Relaxed structures: W3MoO12

A uniaxial stress strained W3MoO12 along [001]. Positive strain is tensile. The atoms and the rest of the lattice relaxed, so that the only stress is the imposed one.

W3MoO12 (P4), -2% uniaxial strain along [001], relaxed in PBEsol (VASP):
{"group": "P4", "cell": {"a": 5.259, "c": 7.725}, "sites": [["Mo", "1a", 0, 0, 0.7194], ["O", "1a", 0, 0, 0.494], ["O", "1a", 0, 0, 0.9924], ["O", "1b", 0.5, 0.5, 0.0079], ["O", "1b", 0.5, 0.5, 0.5081], ["O", "4d", 0.2045, 0.7048, 0.251], ["O", "4d", 0.2062, 0.292, 0.7496], ["W", "1a", 0, 0, 0.2202], ["W", "1b", 0.5, 0.5, 0.2779], ["W", "1b", 0.5, 0.5, 0.7775]]}

W3MoO12 (P4), -1% uniaxial strain along [001], relaxed in PBEsol (VASP):
{"group": "P4", "cell": {"a": 5.249, "c": 7.803}, "sites": [["Mo", "1a", 0, 0, 0.7171], ["O", "1a", 0, 0, 0.4944], ["O", "1a", 0, 0, 0.993], ["O", "1b", 0.5, 0.5, 0.0074], ["O", "1b", 0.5, 0.5, 0.5077], ["O", "4d", 0.2043, 0.7046, 0.251], ["O", "4d", 0.206, 0.2923, 0.7495], ["W", "1a", 0, 0, 0.218], ["W", "1b", 0.5, 0.5, 0.2805], ["W", "1b", 0.5, 0.5, 0.78]]}

W3MoO12 (P4), +1% uniaxial strain along [001], relaxed in PBEsol (VASP):
{"group": "P4", "cell": {"a": 5.23, "c": 7.961}, "sites": [["Mo", "1a", 0, 0, 0.7134], ["O", "1a", 0, 0, 0.496], ["O", "1a", 0, 0, 0.9946], ["O", "1b", 0.5, 0.5, 0.0058], ["O", "1b", 0.5, 0.5, 0.5062], ["O", "4d", 0.2041, 0.7044, 0.2509], ["O", "4d", 0.2055, 0.2929, 0.7493], ["W", "1a", 0, 0, 0.2144], ["W", "1b", 0.5, 0.5, 0.2847], ["W", "1b", 0.5, 0.5, 0.7841]]}

W3MoO12 (P4), +2% uniaxial strain along [001], relaxed in PBEsol (VASP):
{"group": "P4", "cell": {"a": 5.222, "c": 8.04}, "sites": [["Mo", "1a", 0, 0, 0.7119], ["O", "1a", 0, 0, 0.4971], ["O", "1a", 0, 0, 0.9956], ["O", "1b", 0.5, 0.5, 0.0048], ["O", "1b", 0.5, 0.5, 0.5052], ["O", "4d", 0.2043, 0.7045, 0.2509], ["O", "4d", 0.2059, 0.2924, 0.7492], ["W", "1a", 0, 0, 0.2129], ["W", "1b", 0.5, 0.5, 0.2864], ["W", "1b", 0.5, 0.5, 0.7857]]}

W3MoO12 (P4), +2% uniaxial strain along [001], other dimensions held, relaxed in PBEsol (VASP):
{"group": "P4", "cell": {"a": 5.239, "c": 8.04}, "sites": [["Mo", "1a", 0, 0, 0.7122], ["O", "1a", 0, 0, 0.4974], ["O", "1a", 0, 0, 0.996], ["O", "1b", 0.5, 0.5, 0.0045], ["O", "1b", 0.5, 0.5, 0.5049], ["O", "4d", 0.2079, 0.7082, 0.2509], ["O", "4d", 0.21, 0.2884, 0.7492], ["W", "1a", 0, 0, 0.2133], ["W", "1b", 0.5, 0.5, 0.286], ["W", "1b", 0.5, 0.5, 0.7854]]}
